Crystal record: Co2Ag2In3Al3 (Pm)

The starting structure is that of Al3Ni2 (P-3m1), with half of the Al replaced by In and Ni replaced by equal parts of Co and Ag in one ordered arrangement.

Method
The geometry is from PBEsol (VASP, 450 eV cutoff) under symmetry constraints. Values from the machine-learned potential PET-OMat-S follow a separate relaxation.

Computing times, on virtual CPUs of a shared server
Method | k-points | One run
PBEsol (VASP) | 6×8×4 | not given
SCAN (GPAW) | 6×8×4 | 7.2 min on 8 CPUs
PET-OMat-S | n/a | under 1 s on 1 CPU
One run is the wall time to compute the 10-atom cell from scratch, at fixed geometry with those k-points, plus any analysis of its bands, orbitals and charges, which differs between methods.

The density of states is a broadened average over interpolated bands, and can be 20% or more from the value at the Fermi level itself. The properties listed below are for a state with no moment on Co.

Properties
Method | Formation energy (eV/atom) | Volume per atom (Å³) | Bulk modulus (GPa) | Density of states at E_F (states/eV per atom)
PBEsol | −0.147 | 17.34 | n/a | 0.33
PET-OMat-S | −0.121 | 18.21 | 85 | n/a

It has no band gap in PBEsol, and the states at the Fermi level are mainly Co d. With 8×10×6 k-points in place of 6×8×4, PBEsol gives a density of states at E_F of 0.30 states/eV per atom.

Stability
At 0 K, PET-OMat-S finds no imaginary vibration in a supercell of 40 atoms.

Structure
data_Co2Ag2In3Al3
_symmetry_space_group_name_H-M 'Pm'
_symmetry_Int_Tables_number 6
_cell_length_a 5.28
_cell_length_b 4.174
_cell_length_c 7.866
_cell_angle_alpha 90
_cell_angle_beta 90.11
_cell_angle_gamma 90
loop_
_atom_site_label
_atom_site_fract_x
_atom_site_fract_y
_atom_site_fract_z
Al1 0.9846 0 0.5356
Al2 0.3535 0 0.7741
Al3 0.6596 0.5 0.6989
Co1 0.8399 0 0.8156
Co2 0.1449 0.5 0.6664
Ag1 0.8642 0.5 0.3465
Ag2 0.1289 0 0.1937
In1 0.0308 0.5 0.9759
In2 0.3746 0.5 0.381
In3 0.619 0 0.1122